Relaxed structures: Y2ScGaN4

Films of Y2ScGaN4 with (010) faces were cut to different thicknesses. Each has the bulk's composition, and bare surfaces. Indices refer to the conventional cell of the ordered crystal (Cm). The in-plane lattice was held at the bulk's, and all atoms relaxed.

Y2ScGaN4 (Cm), relaxed in PBEsol:
{"group": "Cm", "cell": {"a": 10.773, "b": 3.249, "c": 5.786, "beta": 97.01}, "sites": [["Ga", "2a", 0.2344, 0, 0.709], ["N", "2a", 0.1221, 0, 0.3941], ["N", "2a", 0.1353, 0.5, 0.8579], ["N", "2a", 0.3694, 0.5, 0.634], ["N", "2a", 0.3919, 0, 0.1686], ["Sc", "2a", 0.4964, 0, 0.4983], ["Y", "2a", 0.252, 0.5, 0.2499], ["Y", "2a", 0.4985, 0.5, 0.9881]]}

The (010) surface of Y2ScGaN4 (Cm), 4.9 Å film, relaxed in PBEsol:
24
Lattice="5.7866 0.0003 0 -1.3154 10.6923 0 0 0 16.2497" pbc="T T F"
N 4.329 0.846 6.512
Y -0.464 5.42 6.517
Y 3.181 8.109 6.492
N -0.423 9.144 6.641
Sc 2.584 0.036 6.653
Ga 1.711 3.035 6.718
N 3.305 4.095 6.652
N 1.372 6.697 6.673
N 1.861 1.498 8.125
Y 4.27 2.572 8.125
N 0.487 4.052 8.125
Sc 2.396 5.45 8.125
N 4.194 6.662 8.125
Ga 0.462 8.034 8.125
N 2.264 9.314 8.125
Y 4.291 10.621 8.125
Ga 1.711 3.035 9.532
Sc 2.584 0.036 9.596
N 3.305 4.095 9.598
N 1.372 6.697 9.577
N -0.423 9.144 9.609
N 4.329 0.846 9.737
Y -0.464 5.42 9.733
Y 3.181 8.109 9.758

The (010) surface of Y2ScGaN4 (Cm), 4.9 Å film, relaxed in r2SCAN:
24
Lattice="5.8354 0.0004 0 -1.3265 10.7584 0 0 0 16.2497" pbc="T T F"
N 4.344 0.843 6.502
Y -0.441 5.465 6.509
Y 3.214 8.158 6.482
Sc 2.597 0.035 6.645
N -0.434 9.205 6.645
Ga 1.736 3.055 6.727
N 3.321 4.107 6.651
N 1.384 6.746 6.673
N 1.861 1.519 8.125
Y 4.315 2.585 8.125
N 0.502 4.073 8.125
Sc 2.427 5.49 8.125
N 4.235 6.69 8.125
Ga 0.484 8.105 8.125
N 2.273 9.353 8.125
Y 4.315 10.684 8.125
Ga 1.736 3.055 9.522
Sc 2.597 0.035 9.605
N 3.321 4.107 9.599
N 1.384 6.746 9.577
N -0.434 9.205 9.605
N 4.344 0.843 9.748
Y -0.441 5.465 9.741
Y 3.214 8.158 9.768

The (010) surface of Y2ScGaN4 (Cm), 6.5 Å film, relaxed in PBEsol:
32
Lattice="5.7866 0.0003 0 -1.3154 10.6923 0 0 0 17.8745" pbc="T T F"
Y 4.399 8.255 5.622
N 2.819 6.684 5.939
N -0.013 6.624 5.999
Ga 1.411 7.939 6.003
Y 4.229 5.016 6.098
N 0.616 9.624 6.101
Sc 3.59 0.103 6.938
N 2.429 3.687 6.904
N 5.231 1.532 7.137
Ga 0.744 2.872 7.197
Sc 1.429 5.535 7.274
N 3.444 9.218 7.329
N -0.328 4.369 7.846
Y -0.614 10.512 7.872
N 2.636 0.78 8.649
Y 3.749 2.793 8.567
N 1.978 6.126 9.225
Y 3.091 8.139 9.307
Y 0.044 5.166 10.003
N -0.986 9.715 10.028
N 4.102 3.872 10.546
Sc 2.087 0.189 10.601
N 4.574 6.878 10.738
Ga 0.086 8.218 10.677
Sc 2.932 5.449 10.937
N 1.771 9.033 10.971
N 1.273 4.278 11.773
Y 3.571 10.362 11.776
N 0.645 1.278 11.875
N 3.477 1.338 11.936
Ga 2.068 2.593 11.872
Y 5.057 2.909 12.252

The (010) surface of Y2ScGaN4 (Cm), 6.5 Å film, relaxed in r2SCAN:
32
Lattice="5.8354 0.0004 0 -1.3265 10.7584 0 0 0 17.8745" pbc="T T F"
Y 4.417 8.321 5.62
N -0.029 6.669 5.942
N 2.824 6.744 5.887
Ga 1.392 7.962 5.921
Y 4.249 5.064 6.06
N 0.657 9.666 6.1
N 2.425 3.705 6.875
Sc 3.641 0.079 6.963
N 5.298 1.538 7.14
Ga 0.73 2.906 7.16
Sc 1.433 5.573 7.237
N 3.506 9.274 7.354
N -0.332 4.406 7.803
Y -0.596 10.579 7.885
Y 3.779 2.813 8.545
N 2.679 0.772 8.68
N 2.016 6.151 9.195
Y 3.116 8.192 9.33
Y 0.067 5.2 9.989
N -0.995 9.785 10.072
N 4.169 3.895 10.521
Sc 2.096 0.194 10.637
N 4.634 6.917 10.735
Ga 0.067 8.285 10.715
Sc 2.977 5.458 10.912
N 1.762 9.084 10.999
N 1.321 4.286 11.774
Y 3.585 10.443 11.814
N 0.634 1.29 11.933
N 3.487 1.364 11.988
Ga 2.055 2.583 11.953
Y 5.08 2.941 12.255

The (010) surface of Y2ScGaN4 (Cm), 8.1 Å film, relaxed in PBEsol:
40
Lattice="5.7866 0.0003 0 -1.3154 10.6923 0 0 0 19.4994" pbc="T T F"
N 4.385 0.935 6.503
Y -0.409 5.518 6.452
Y 3.222 8.086 6.497
N 3.026 4.035 6.562
N -0.418 9.236 6.623
Sc 2.68 0.027 6.709
N 1.34 6.775 6.774
Ga 1.546 2.982 6.946
Y 4.194 2.637 7.945
N 0.309 4.056 7.973
N 4.139 6.59 7.956
Ga 0.494 8.158 8.001
Y 4.37 10.678 8.022
Sc 2.328 5.423 8.098
N 2.333 9.362 8.115
N 1.892 1.434 8.167
N 4.595 1.116 9.75
Ga 1.702 2.679 9.75
N 3.149 3.957 9.75
Y -0.485 5.385 9.75
N 1.466 6.497 9.75
Y 3.315 7.976 9.75
N -0.304 9.078 9.75
Sc 1.568 10.647 9.75
N 1.892 1.434 11.332
Sc 2.328 5.423 11.401
N 2.333 9.362 11.384
N 0.309 4.056 11.526
N 4.139 6.59 11.544
Ga 0.494 8.158 11.499
Y 4.37 10.678 11.478
Y 4.194 2.637 11.554
Ga 1.546 2.982 12.553
N 1.34 6.775 12.726
Sc 2.68 0.027 12.79
N 3.026 4.035 12.937
N -0.418 9.236 12.877
N 4.385 0.935 12.997
Y -0.409 5.518 13.048
Y 3.222 8.086 13.003

The (010) surface of Y2ScGaN4 (Cm), 8.1 Å film, relaxed in r2SCAN:
40
Lattice="5.8354 0.0004 0 -1.3265 10.7584 0 0 0 19.4994" pbc="T T F"
Y -0.385 5.584 6.419
N 4.414 0.932 6.481
N 3.01 4.039 6.545
Y 3.262 8.142 6.483
N -0.417 9.307 6.618
Sc 2.699 0.036 6.689
N 1.355 6.841 6.771
Ga 1.536 3.011 6.958
Y 4.23 2.66 7.906
N 0.284 4.091 7.925
N 4.175 6.627 7.937
Ga 0.515 8.238 7.977
Y 4.394 10.751 8.01
Sc 2.356 5.458 8.08
N 2.346 9.41 8.108
N 1.883 1.447 8.154
N 4.607 1.115 9.75
Ga 1.808 2.628 9.75
N 3.168 3.963 9.75
Y -0.459 5.413 9.75
N 1.502 6.506 9.75
Y 3.358 7.999 9.75
N -0.29 9.114 9.75
Sc 1.588 10.671 9.75
N 1.883 1.447 11.345
Sc 2.356 5.458 11.419
N 2.346 9.41 11.392
Ga 0.515 8.238 11.522
Y 4.394 10.751 11.489
Y 4.23 2.66 11.593
N 0.284 4.091 11.575
N 4.175 6.627 11.562
Ga 1.536 3.011 12.541
N 1.355 6.841 12.729
Sc 2.699 0.036 12.811
N -0.417 9.307 12.881
N 4.414 0.932 13.018
N 3.01 4.039 12.954
Y 3.262 8.142 13.016
Y -0.385 5.584 13.08
